Relaxed structures: PoO2

Biaxial strain was applied to PoO2 in the (001) plane. Positive strain is tensile. The atoms and the rest of the lattice relaxed, so that the only stress is the imposed one.

PoO2 (Fm-3m), relaxed in HSE06 (our DFT code):
{"group": "Fm-3m", "cell": {"a": 5.425}, "sites": [["O", "8c", 0.25, 0.25, 0.25], ["Po", "4a", 0, 0, 0]]}

PoO2 (Fm-3m), relaxed in SOGGA (VASP):
{"group": "Fm-3m", "cell": {"a": 5.43}, "sites": [["O", "8c", 0.25, 0.25, 0.25], ["Po", "4a", 0, 0, 0]]}

PoO2 (Fm-3m), relaxed in LDA+SOC (VASP):
{"group": "Fm-3m", "cell": {"a": 5.422}, "sites": [["O", "8c", 0.25, 0.25, 0.25], ["Po", "4a", 0, 0, 0]]}

PoO2 (Fm-3m), relaxed in HISS+SOC (our DFT code):
{"group": "Fm-3m", "cell": {"a": 5.408}, "sites": [["O", "8c", 0.25, 0.25, 0.25], ["Po", "4a", 0, 0, 0]]}

PoO2 (Fm-3m), +1% biaxial strain in the (001) plane, relaxed in HSE06 (our DFT code):
{"group": "I4/mmm", "cell": {"a": 3.874, "c": 5.395}, "sites": [["O", "4d", 0, 0.5, 0.25], ["Po", "2a", 0, 0, 0]]}

PoO2 (Fm-3m), +1% biaxial strain in the (001) plane, relaxed in PBEsol (our DFT code):
{"group": "I4/mmm", "cell": {"a": 3.89, "c": 5.417}, "sites": [["O", "4d", 0, 0.5, 0.25], ["Po", "2a", 0, 0, 0]]}

PoO2 (Fm-3m), +1% biaxial strain in the (001) plane, relaxed in r2SCAN (our DFT code):
{"group": "I4/mmm", "cell": {"a": 3.894, "c": 5.424}, "sites": [["O", "4d", 0, 0.5, 0.25], ["Po", "2a", 0, 0, 0]]}

PoO2 (Fm-3m), +1% biaxial strain in the (001) plane, relaxed in SOGGA (VASP):
{"group": "I4/mmm", "cell": {"a": 3.878, "c": 5.399}, "sites": [["O", "4d", 0, 0.5, 0.25], ["Po", "2a", 0, 0, 0]]}

PoO2 (Fm-3m), +1% biaxial strain in the (001) plane, relaxed in HISS+SOC (our DFT code):
{"group": "I4/mmm", "cell": {"a": 3.863, "c": 5.378}, "sites": [["O", "4d", 0, 0.5, 0.25], ["Po", "2a", 0, 0, 0]]}

PoO2 (Fm-3m), +2% biaxial strain in the (001) plane, relaxed in HSE06 (our DFT code):
{"group": "I4/mmm", "cell": {"a": 3.912, "c": 5.368}, "sites": [["O", "4d", 0, 0.5, 0.25], ["Po", "2a", 0, 0, 0]]}

PoO2 (Fm-3m), +2% biaxial strain in the (001) plane, relaxed in PBEsol (our DFT code):
{"group": "I4/mmm", "cell": {"a": 3.929, "c": 5.388}, "sites": [["O", "4d", 0, 0.5, 0.25], ["Po", "2a", 0, 0, 0]]}

PoO2 (Fm-3m), +2% biaxial strain in the (001) plane, relaxed in r2SCAN (our DFT code):
{"group": "I4/mmm", "cell": {"a": 3.933, "c": 5.396}, "sites": [["O", "4d", 0, 0.5, 0.25], ["Po", "2a", 0, 0, 0]]}

PoO2 (Fm-3m), +2% biaxial strain in the (001) plane, relaxed in SOGGA (VASP):
{"group": "I4/mmm", "cell": {"a": 3.916, "c": 5.371}, "sites": [["O", "4d", 0, 0.5, 0.25], ["Po", "2a", 0, 0, 0]]}

PoO2 (Fm-3m), +2% biaxial strain in the (001) plane, relaxed in HISS+SOC (our DFT code):
{"group": "I4/mmm", "cell": {"a": 3.901, "c": 5.35}, "sites": [["O", "4d", 0, 0.5, 0.25], ["Po", "2a", 0, 0, 0]]}

PoO2 (Fm-3m), +3% biaxial strain in the (001) plane, relaxed in HSE06 (our DFT code):
{"group": "I4/mmm", "cell": {"a": 3.951, "c": 5.342}, "sites": [["O", "4d", 0, 0.5, 0.25], ["Po", "2a", 0, 0, 0]]}

PoO2 (Fm-3m), +3% biaxial strain in the (001) plane, relaxed in PBEsol (our DFT code):
{"group": "I4/mmm", "cell": {"a": 3.967, "c": 5.362}, "sites": [["O", "4d", 0, 0.5, 0.25], ["Po", "2a", 0, 0, 0]]}

PoO2 (Fm-3m), +3% biaxial strain in the (001) plane, relaxed in r2SCAN (our DFT code):
{"group": "I4/mmm", "cell": {"a": 3.971, "c": 5.371}, "sites": [["O", "4d", 0, 0.5, 0.25], ["Po", "2a", 0, 0, 0]]}

PoO2 (Fm-3m), +3% biaxial strain in the (001) plane, relaxed in SOGGA (VASP):
{"group": "I4/mmm", "cell": {"a": 3.955, "c": 5.344}, "sites": [["O", "4d", 0, 0.5, 0.25], ["Po", "2a", 0, 0, 0]]}

PoO2 (Fm-3m), +3% biaxial strain in the (001) plane, relaxed in LDA+SOC (VASP):
{"group": "I4/mmm", "cell": {"a": 3.949, "c": 5.332}, "sites": [["O", "4d", 0, 0.5, 0.25], ["Po", "2a", 0, 0, 0]]}

PoO2 (Fm-3m), +3% biaxial strain in the (001) plane, relaxed in HISS+SOC (our DFT code):
{"group": "I4/mmm", "cell": {"a": 3.939, "c": 5.323}, "sites": [["O", "4d", 0, 0.5, 0.25], ["Po", "2a", 0, 0, 0]]}

PoO2 (Fm-3m), +3% biaxial strain in the (001) plane, other dimensions held, relaxed in HSE06 (our DFT code):
{"group": "I4/mmm", "cell": {"a": 3.951, "c": 5.425}, "sites": [["O", "4d", 0, 0.5, 0.25], ["Po", "2a", 0, 0, 0]]}

PoO2 (Fm-3m), +3% biaxial strain in the (001) plane, other dimensions held, relaxed in PBEsol (our DFT code):
{"group": "I4/mmm", "cell": {"a": 3.967, "c": 5.447}, "sites": [["O", "4d", 0, 0.5, 0.25], ["Po", "2a", 0, 0, 0]]}

PoO2 (Fm-3m), +3% biaxial strain in the (001) plane, other dimensions held, relaxed in r2SCAN (our DFT code):
{"group": "I4/mmm", "cell": {"a": 3.971, "c": 5.453}, "sites": [["O", "4d", 0, 0.5, 0.25], ["Po", "2a", 0, 0, 0]]}

PoO2 (Fm-3m), +3% biaxial strain in the (001) plane, other dimensions held, relaxed in SOGGA (VASP):
{"group": "I4/mmm", "cell": {"a": 3.955, "c": 5.43}, "sites": [["O", "4d", 0, 0.5, 0.25], ["Po", "2a", 0, 0, 0]]}

PoO2 (Fm-3m), +3% biaxial strain in the (001) plane, other dimensions held, relaxed in HISS+SOC (our DFT code):
{"group": "I4/mmm", "cell": {"a": 3.939, "c": 5.409}, "sites": [["O", "4d", 0, 0.5, 0.25], ["Po", "2a", 0, 0, 0]]}
